Relaxed structures: KLaZrSnO6

Biaxial strain was applied to KLaZrSnO6 in the (110) plane. Positive strain is tensile. The atoms and the rest of the lattice relaxed, so that the only stress is the imposed one.

KLaZrSnO6 (I-4), -2% biaxial strain in the (110) plane, relaxed in r2SCAN (VASP):
{"group": "C2", "cell": {"a": 7.931, "b": 8.135, "c": 5.708, "beta": 133.99}, "sites": [["K", "2a", 0, 0.4988, 0], ["La", "2a", 0, 0.0007, 0], ["O", "2b", 0, 0.0015, 0.5], ["O", "2b", 0, 0.4983, 0.5], ["O", "4c", 0.1908, 0.23, 0.3857], ["O", "4c", 0.1968, 0.7697, 0.0021], ["Sn", "2b", 0, 0.2505, 0.5], ["Zr", "2b", 0, 0.7508, 0.5]]}

KLaZrSnO6 (I-4), -2% biaxial strain in the (110) plane, relaxed in PBEsol (VASP):
{"group": "C2", "cell": {"a": 7.901, "b": 8.119, "c": 5.688, "beta": 133.99}, "sites": [["K", "2a", 0, 0.4989, 0], ["La", "2a", 0, 0.0006, 0], ["O", "2b", 0, 0.001, 0.5], ["O", "2b", 0, 0.4988, 0.5], ["O", "4c", 0.1889, 0.2289, 0.3807], ["O", "4c", 0.1939, 0.7708, 0.0005], ["Sn", "2b", 0, 0.2505, 0.5], ["Zr", "2b", 0, 0.7508, 0.5]]}

KLaZrSnO6 (I-4), -1% biaxial strain in the (110) plane, relaxed in r2SCAN (VASP):
{"group": "C2", "cell": {"a": 8.012, "b": 8.218, "c": 5.714, "beta": 134.5}, "sites": [["K", "2a", 0, 0.4994, 0], ["La", "2a", 0, 0.0003, 0], ["O", "2b", 0, 0.0014, 0.5], ["O", "2b", 0, 0.4985, 0.5], ["O", "4c", 0.1917, 0.2295, 0.387], ["O", "4c", 0.1962, 0.7704, 0.0027], ["Sn", "2b", 0, 0.2503, 0.5], ["Zr", "2b", 0, 0.7504, 0.5]]}

KLaZrSnO6 (I-4), -1% biaxial strain in the (110) plane, relaxed in PBEsol (VASP):
{"group": "C2", "cell": {"a": 7.981, "b": 8.202, "c": 5.693, "beta": 134.5}, "sites": [["K", "2a", 0, 0.4995, 0], ["La", "2a", 0, 0.0002, 0], ["O", "2b", 0, 0.0008, 0.5], ["O", "2b", 0, 0.4991, 0.5], ["O", "4c", 0.1899, 0.2283, 0.3822], ["O", "4c", 0.1933, 0.7716, 0.0012], ["Sn", "2b", 0, 0.2503, 0.5], ["Zr", "2b", 0, 0.7504, 0.5]]}

KLaZrSnO6 (I-4), +1% biaxial strain in the (110) plane, relaxed in r2SCAN (VASP):
{"group": "C2", "cell": {"a": 8.037, "b": 8.384, "c": 5.732, "beta": 134.52}, "sites": [["K", "2a", 0, 0.5005, 0], ["La", "2a", 0, 0.9998, 0], ["O", "2b", 0, 0.5012, 0.5], ["O", "2b", 0, 0.9991, 0.5], ["O", "4c", 0.1913, 0.7719, 0.3862], ["O", "4c", 0.1956, 0.2282, 0.0027], ["Sn", "2b", 0, 0.7497, 0.5], ["Zr", "2b", 0, 0.2495, 0.5]]}

KLaZrSnO6 (I-4), +1% biaxial strain in the (110) plane, relaxed in PBEsol (VASP):
{"group": "C2", "cell": {"a": 8.006, "b": 8.368, "c": 5.709, "beta": 134.52}, "sites": [["K", "2a", 0, 0.4995, 0], ["La", "2a", 0, 0.0001, 0], ["O", "2b", 0, 0.5002, 0.5], ["O", "2b", 0, 0.9995, 0.5], ["O", "4c", 0.1915, 0.7731, 0.9988], ["O", "4c", 0.192, 0.2267, 0.3816], ["Sn", "2b", 0, 0.7504, 0.5], ["Zr", "2b", 0, 0.2505, 0.5]]}

KLaZrSnO6 (I-4), +2% biaxial strain in the (110) plane, relaxed in r2SCAN (VASP):
{"group": "C2", "cell": {"a": 7.985, "b": 8.467, "c": 5.742, "beta": 134.05}, "sites": [["K", "2a", 0, 0.501, 0], ["La", "2a", 0, 0.9998, 0], ["O", "2b", 0, 0.5012, 0.5], ["O", "2b", 0, 0.9996, 0.5], ["O", "4c", 0.1902, 0.7727, 0.3847], ["O", "4c", 0.1955, 0.2275, 0.0021], ["Sn", "2b", 0, 0.7492, 0.5], ["Zr", "2b", 0, 0.2489, 0.5]]}

KLaZrSnO6 (I-4), +2% biaxial strain in the (110) plane, relaxed in PBEsol (VASP):
{"group": "C2", "cell": {"a": 7.953, "b": 8.45, "c": 5.719, "beta": 134.04}, "sites": [["K", "2a", 0, 0.4991, 0], ["La", "2a", 0, 0.0002, 0], ["O", "2b", 0, 0.4997, 0.5], ["O", "2b", 0, 0.9996, 0.5], ["O", "4c", 0.1915, 0.2258, 0.3799], ["O", "4c", 0.1922, 0.774, 0.9996], ["Sn", "2b", 0, 0.7508, 0.5], ["Zr", "2b", 0, 0.2512, 0.5]]}

KLaZrSnO6 (I-4), +2% biaxial strain in the (110) plane, other dimensions held, relaxed in r2SCAN (VASP):
{"group": "C2", "cell": {"a": 8.093, "b": 8.467, "c": 5.78, "beta": 134.43}, "sites": [["K", "2a", 0, 0.5006, 0], ["La", "2a", 0, 0, 0], ["O", "2b", 0, 0.501, 0.5], ["O", "2b", 0, 0.9994, 0.5], ["O", "4c", 0.1922, 0.7728, 0.388], ["O", "4c", 0.1962, 0.2271, 0.0023], ["Sn", "2b", 0, 0.7496, 0.5], ["Zr", "2b", 0, 0.2494, 0.5]]}

KLaZrSnO6 (I-4), +2% biaxial strain in the (110) plane, other dimensions held, relaxed in PBEsol (VASP):
{"group": "C2", "cell": {"a": 8.062, "b": 8.45, "c": 5.758, "beta": 134.43}, "sites": [["K", "2a", 0, 0.5005, 0], ["La", "2a", 0, 0, 0], ["O", "2b", 0, 0.0002, 0.5], ["O", "2b", 0, 0.5003, 0.5], ["O", "4c", 0.1905, 0.7744, 0.3834], ["O", "4c", 0.1933, 0.2256, 0.0007], ["Sn", "2b", 0, 0.7496, 0.5], ["Zr", "2b", 0, 0.2493, 0.5]]}
